Trigonal Cr2WMoN4 from first principles

Cr2WMoN4 was modelled from Cr2WMoN4 (P3m1; itself made from MoN by substitution) by rearranging the Cr and Mo atoms into a pattern of space group P3m1.

We optimised the atoms and lattice with plane-wave PBE in Quantum ESPRESSO, keeping the symmetry. For comparison we relaxed it with the machine-learned potential MACE-MPA-0.

Computing times, on virtual CPUs of a shared server
Method | k-points | One run
PBE (Quantum ESPRESSO) | 13×13×2 | 2.7 min on 16 CPUs
MACE-MPA-0 | n/a | under 1 s on 1 CPU
One run is the wall time to compute the 16-atom cell from scratch, at fixed geometry with those k-points, plus any analysis of its bands, orbitals and charges, which differs between methods.

The density of states is a broadened average over interpolated bands, and can be 20% or more from the value at the Fermi level itself. The properties listed below are for a state with no moment on Cr.

data_Cr2WMoN4
_symmetry_space_group_name_H-M 'P3m1'
_symmetry_Int_Tables_number 156
_cell_length_a 2.783
_cell_length_b 2.783
_cell_length_c 21.911
_cell_angle_alpha 90
_cell_angle_beta 90
_cell_angle_gamma 120
loop_
_atom_site_label
_atom_site_fract_x
_atom_site_fract_y
_atom_site_fract_z
N1 0.3333 0.6667 0.1864
N2 0.3333 0.6667 0.6846
N3 0.6667 0.3333 0.3039
N4 0.6667 0.3333 0.8192
N5 0.6667 0.3333 0.4321
N6 0.6667 0.3333 0.9349
N7 0.3333 0.6667 0.0702
N8 0.3333 0.6667 0.5687
Cr1 0 0 0.1287
Cr2 0 0 0.6275
Cr3 0 0 0.244
Mo1 0 0 0.7519
Mo2 0 0 0.3676
Cr4 0 0 0.8763
W1 0 0 0.0024
W2 0 0 0.5016

Method | Formation energy (eV/atom) | Volume per atom (Å³) | Bulk modulus (GPa) | Density of states within 0.4 eV of E_F (states/eV per atom)
PBE | −0.373 | 9.18 | n/a | 0.60
MACE-MPA-0 | −0.379 | 9.28 | 374 | n/a

It has no band gap in PBE. Local-orbital PBE in the program SIESTA disagrees on the formation energy, giving −0.566 eV/atom.

At 0 K, MACE-MPA-0 finds no imaginary vibration in a supercell of 64 atoms. In PBE another ordering, of space group P3m1, lies 4 meV/atom lower.